Relaxed structures: Pt3S2Se4

The amount of Br in Pt3S2Se4 was varied, by putting it in place of one Se atom (site 4 of 4) in cells of 63, 36 and 9 atoms. In each cell the atoms and the lattice relaxed.

Br substituting for Se (site 4 of 4) in Pt3S2Se4 (P3m1), 3.57% Br, relaxed in PBE+D3(BJ):
{"group": "P3", "cell": {"a": 9.817, "c": 14.323}, "sites": [["Br", "1b", "1/3", "2/3", 0.7677], ["Pt", "1c", "2/3", "1/3", 0.3243], ["Pt", "1c", "2/3", "1/3", 0.6683], ["Pt", "1c", "2/3", "1/3", 0.9997], ["Pt", "3d", 0.091, 0.4726, 0.6679], ["Pt", "3d", 0.0951, 0.4761, 0.9997], ["Pt", "3d", 0.0955, 0.4763, 0.3254], ["Pt", "3d", 0.238, 0.19, 0.3246], ["Pt", "3d", 0.2382, 0.1901, 0.0002], ["Pt", "3d", 0.2382, 0.1909, 0.6691], ["S", "1a", 0, 0, 0.2429], ["S", "1a", 0, 0, 0.9184], ["S", "3d", 0.141, 0.7147, 0.9192], ["S", "3d", 0.1432, 0.714, 0.2436], ["S", "3d", 0.4282, 0.142, 0.2433], ["S", "3d", 0.4287, 0.1431, 0.9182], ["Se", "1a", 0, 0, 0.5774], ["Se", "1b", "1/3", "2/3", 0.0898], ["Se", "1b", "1/3", "2/3", 0.4161], ["Se", "3d", 0.0469, 0.2375, 0.7611], ["Se", "3d", 0.0479, 0.238, 0.4151], ["Se", "3d", 0.048, 0.2384, 0.0903], ["Se", "3d", 0.1425, 0.7144, 0.5766], ["Se", "3d", 0.4282, 0.1428, 0.5776], ["Se", "3d", 0.4757, 0.379, 0.4155], ["Se", "3d", 0.4763, 0.381, 0.0902], ["Se", "3d", 0.4769, 0.3812, 0.761]]}

Br substituting for Se (site 4 of 4) in Pt3S2Se4 (P3m1), 6.25% Br, relaxed in PBE+D3(BJ):
{"group": "P3m1", "cell": {"a": 7.422, "c": 14.387}, "sites": [["Br", "1a", 0, 0, 0.7665], ["Pt", "1b", "1/3", "2/3", 0.0023], ["Pt", "1b", "1/3", "2/3", 0.3254], ["Pt", "1b", "1/3", "2/3", 0.6682], ["Pt", "3d", 0.3331, 0.1666, 0.3246], ["Pt", "3d", 0.3339, 0.1669, 0.0008], ["Pt", "3d", 0.3393, 0.1696, 0.6661], ["S", "1c", "2/3", "1/3", 0.2434], ["S", "1c", "2/3", "1/3", 0.9197], ["S", "3d", 0.1671, 0.3342, 0.2438], ["S", "3d", 0.1682, 0.3364, 0.9205], ["Se", "1a", 0, 0, 0.0905], ["Se", "1a", 0, 0, 0.4146], ["Se", "1c", "2/3", "1/3", 0.5769], ["Se", "3d", 0.1673, 0.3345, 0.5758], ["Se", "3d", 0.5004, 0.0008, 0.7596], ["Se", "3d", 0.5005, 0.001, 0.0912], ["Se", "3d", 0.5009, 0.0017, 0.4151]]}

Br substituting for Se (site 4 of 4) in Pt3S2Se4 (P3m1), 25% Br, relaxed in PBE+D3(BJ):
9
Lattice="-1.8523 3.2083 0 -1.8523 -3.2083 0 0 0 14.9039" pbc="T T T"
Pt -1.852 -1.069 0.185
Se -1.852 1.069 1.473
S 0 0 3.681
Pt -1.852 -1.069 4.843
Se -1.852 1.069 6.156
Se 0 0 8.408
Pt -1.852 -1.069 9.673
Br -1.852 1.069 11.278
S 0 0 13.919
